Relaxed structures: WAl3

In WAl3, every Al atom was replaced by Cu or Ga. Each began in the structure of WAl3, and the atoms and the lattice relaxed within its symmetry.

WAl3 (Pmm2), relaxed in BEEF-vdW (VASP):
{"group": "Pmm2", "cell": {"a": 2.779, "b": 4.595, "c": 4.838}, "sites": [["Al", "1b", 0, 0.5, 0.3153], ["Al", "1c", 0.5, 0, 0.4942], ["Al", "1d", 0.5, 0.5, 0.8165], ["W", "1a", 0, 0, 0.0006]]}

WAl3 (Pmm2), relaxed in r2SCAN+D3(BJ)-ATM (our DFT code):
{"group": "Pmm2", "cell": {"a": 2.752, "b": 4.547, "c": 4.802}, "sites": [["Al", "1b", 0, 0.5, 0.3143], ["Al", "1c", 0.5, 0, 0.4949], ["Al", "1d", 0.5, 0.5, 0.8167], ["W", "1a", 0, 0, 0.0007]]}

WCu3 (Pmm2), relaxed in r2SCAN (our DFT code):
{"group": "Pmm2", "cell": {"a": 2.521, "b": 4.258, "c": 4.758}, "sites": [["Cu", "1b", 0, 0.5, 0.3221], ["Cu", "1c", 0.5, 0, 0.4976], ["Cu", "1d", 0.5, 0.5, 0.8073], ["W", "1a", 0, 0, 0.9996]]}

WCu3 (Pmm2), relaxed in PBEsol (our DFT code):
{"group": "Pmm2", "cell": {"a": 2.52, "b": 4.241, "c": 4.724}, "sites": [["Cu", "1b", 0, 0.5, 0.3226], ["Cu", "1c", 0.5, 0, 0.497], ["Cu", "1d", 0.5, 0.5, 0.8078], ["W", "1a", 0, 0, 0.9992]]}

WCu3 (Pmm2), relaxed in BEEF-vdW (VASP):
{"group": "Pmm2", "cell": {"a": 2.56, "b": 4.338, "c": 4.838}, "sites": [["Cu", "1b", 0, 0.5, 0.3197], ["Cu", "1c", 0.5, 0, 0.4981], ["Cu", "1d", 0.5, 0.5, 0.8088], ["W", "1a", 0, 0, 0]]}

WCu3 (Pmm2), relaxed in r2SCAN+D3(BJ)-ATM (our DFT code):
{"group": "Pmm2", "cell": {"a": 2.516, "b": 4.244, "c": 4.74}, "sites": [["Cu", "1b", 0, 0.5, 0.3226], ["Cu", "1c", 0.5, 0, 0.4975], ["Cu", "1d", 0.5, 0.5, 0.8071], ["W", "1a", 0, 0, 0.9994]]}

WGa3 (Pmm2), relaxed in PBEsol (our DFT code):
{"group": "Pmm2", "cell": {"a": 2.765, "b": 4.646, "c": 4.762}, "sites": [["Ga", "1b", 0, 0.5, 0.312], ["Ga", "1c", 0.5, 0, 0.4958], ["Ga", "1d", 0.5, 0.5, 0.8163], ["W", "1a", 0, 0, 0.0025]]}

WGa3 (Pmm2), relaxed in BEEF-vdW (VASP):
{"group": "Pmm2", "cell": {"a": 2.808, "b": 4.729, "c": 4.834}, "sites": [["Ga", "1b", 0, 0.5, 0.3114], ["Ga", "1c", 0.5, 0, 0.4961], ["Ga", "1d", 0.5, 0.5, 0.8163], ["W", "1a", 0, 0, 0.0028]]}

WGa3 (Pmm2), relaxed in r2SCAN+D3(BJ)-ATM (our DFT code):
{"group": "Pmm2", "cell": {"a": 2.766, "b": 4.648, "c": 4.751}, "sites": [["Ga", "1b", 0, 0.5, 0.3105], ["Ga", "1c", 0.5, 0, 0.4975], ["Ga", "1d", 0.5, 0.5, 0.8141], ["W", "1a", 0, 0, 0.0045]]}

WCu3 (Pmm2), held on the lattice of WAl3, relaxed in r2SCAN (our DFT code):
{"group": "Pmm2", "cell": {"a": 2.761, "b": 4.564, "c": 4.817}, "sites": [["Cu", "1b", 0, 0.5, 0.3179], ["Cu", "1c", 0.5, 0, 0.4879], ["Cu", "1d", 0.5, 0.5, 0.8335], ["W", "1a", 0, 0, 0.9873]]}

WCu3 (Pmm2), held on the lattice of WAl3, relaxed in PBEsol (our DFT code):
{"group": "Pmm2", "cell": {"a": 2.758, "b": 4.564, "c": 4.812}, "sites": [["Cu", "1b", 0, 0.5, 0.3139], ["Cu", "1c", 0.5, 0, 0.4906], ["Cu", "1d", 0.5, 0.5, 0.8308], ["W", "1a", 0, 0, 0.9913]]}

WCu3 (Pmm2), held on the lattice of WAl3, relaxed in BEEF-vdW (VASP):
{"group": "Pmm2", "cell": {"a": 2.779, "b": 4.595, "c": 4.838}, "sites": [["Cu", "1b", 0, 0.5, 0.3195], ["Cu", "1c", 0.5, 0, 0.4887], ["Cu", "1d", 0.5, 0.5, 0.8294], ["W", "1a", 0, 0, 0.989]]}

WCu3 (Pmm2), held on the lattice of WAl3, relaxed in r2SCAN+D3(BJ)-ATM (our DFT code):
{"group": "Pmm2", "cell": {"a": 2.752, "b": 4.546, "c": 4.802}, "sites": [["Cu", "1b", 0, 0.5, 0.3192], ["Cu", "1c", 0.5, 0, 0.488], ["Cu", "1d", 0.5, 0.5, 0.832], ["W", "1a", 0, 0, 0.9874]]}
